Relaxed structures: SrAuBi2

Films of SrAuBi2 with (100) faces were cut to different thicknesses. Each has the bulk's composition, and bare surfaces. Indices refer to the conventional cell of the ordered crystal (P4/nmm). The in-plane lattice was held at the bulk's, and all atoms relaxed.

SrAuBi2 (P4/nmm), relaxed in PBEsol:
{"group": "P4/nmm", "origin": 2, "cell": {"a": 4.738, "c": 9.894}, "sites": [["Au", "2a", 0.25, 0.75, 0], ["Bi", "2b", 0.25, 0.75, 0.5], ["Bi", "2c", 0.25, 0.25, 0.1758], ["Sr", "2c", 0.25, 0.25, 0.7666]]}

The (100) surface of SrAuBi2 (P4/nmm), 4.7 Å film, relaxed in r2SCAN:
8
Lattice="4.7779 0 0 0 10.2568 0 0 0 15.3693" pbc="T T F"
Bi 0 1.113 6.015
Bi 2.389 5.058 6.649
Au 2.389 10.04 6.642
Sr 0 7.825 6.739
Sr 2.389 2.432 8.63
Au 0 0.217 8.727
Bi 0 5.199 8.72
Bi 2.389 9.144 9.355

The (100) surface of SrAuBi2 (P4/nmm), 4.7 Å film, relaxed in PBEsol:
8
Lattice="4.7381 0 0 0 9.8933 0 0 0 15.3693" pbc="T T F"
Bi 0 1.403 6.148
Sr 0 7.598 6.493
Bi 2.369 4.77 6.674
Au 2.369 9.804 6.725
Au 0 0.09 8.645
Bi 0 5.124 8.696
Sr 2.369 2.296 8.876
Bi 2.369 8.49 9.221

The (100) surface of SrAuBi2 (P4/nmm), 7.1 Å film, relaxed in r2SCAN:
12
Lattice="4.7779 0 0 0 10.2568 0 0 0 17.7386" pbc="T T F"
Bi 0 1.225 6.171
Sr 0 7.994 6.251
Bi 2.389 5.464 6.552
Au 2.389 10.191 7.02
Au 0 0.34 8.869
Sr 2.389 2.678 8.869
Bi 0 5.463 8.869
Bi 2.389 7.849 8.869
Au 2.389 10.191 10.718
Bi 2.389 5.464 11.187
Sr 0 7.994 11.487
Bi 0 1.225 11.568

The (100) surface of SrAuBi2 (P4/nmm), 7.1 Å film, relaxed in PBEsol:
12
Lattice="4.7381 0 0 0 9.8933 0 0 0 17.7386" pbc="T T F"
Bi 0 1.346 6.247
Sr 0 7.723 6.253
Bi 2.369 5.201 6.579
Au 2.369 9.859 6.977
Au 0 0.138 8.869
Sr 2.369 2.529 8.869
Bi 0 5.183 8.869
Bi 2.369 7.629 8.869
Au 2.369 9.859 10.762
Bi 2.369 5.201 11.16
Bi 0 1.346 11.491
Sr 0 7.723 11.486

The (100) surface of SrAuBi2 (P4/nmm), 9.5 Å film, relaxed in r2SCAN:
16
Lattice="4.7779 0 0 0 10.2568 0 0 0 20.1079" pbc="T T F"
Bi 0 1.19 6.194
Sr 0 7.886 6.417
Bi 2.389 5.049 6.617
Au 2.389 10.066 6.646
Bi 0 5.269 8.614
Sr 2.389 2.376 8.707
Au 0 0.108 8.931
Bi 2.389 8.38 8.909
Bi 0 1.877 11.199
Au 2.389 10.149 11.177
Sr 0 7.88 11.401
Bi 2.389 4.987 11.494
Au 0 0.191 13.462
Bi 0 5.208 13.49
Sr 2.389 2.37 13.691
Bi 2.389 9.067 13.914

The (100) surface of SrAuBi2 (P4/nmm), 9.5 Å film, relaxed in PBEsol:
16
Lattice="4.7381 0 0 0 9.8933 0 0 0 20.1079" pbc="T T F"
Bi 0 1.346 6.27
Sr 0 7.674 6.386
Bi 2.369 4.877 6.673
Au 2.369 9.791 6.678
Bi 0 5.108 8.669
Sr 2.369 2.301 8.8
Au 0 0.081 8.925
Bi 2.369 8.027 8.882
Bi 0 1.866 11.226
Au 2.369 9.812 11.182
Sr 0 7.592 11.308
Bi 2.369 4.785 11.439
Au 0 0.103 13.43
Bi 0 5.017 13.435
Sr 2.369 2.219 13.722
Bi 2.369 8.547 13.837
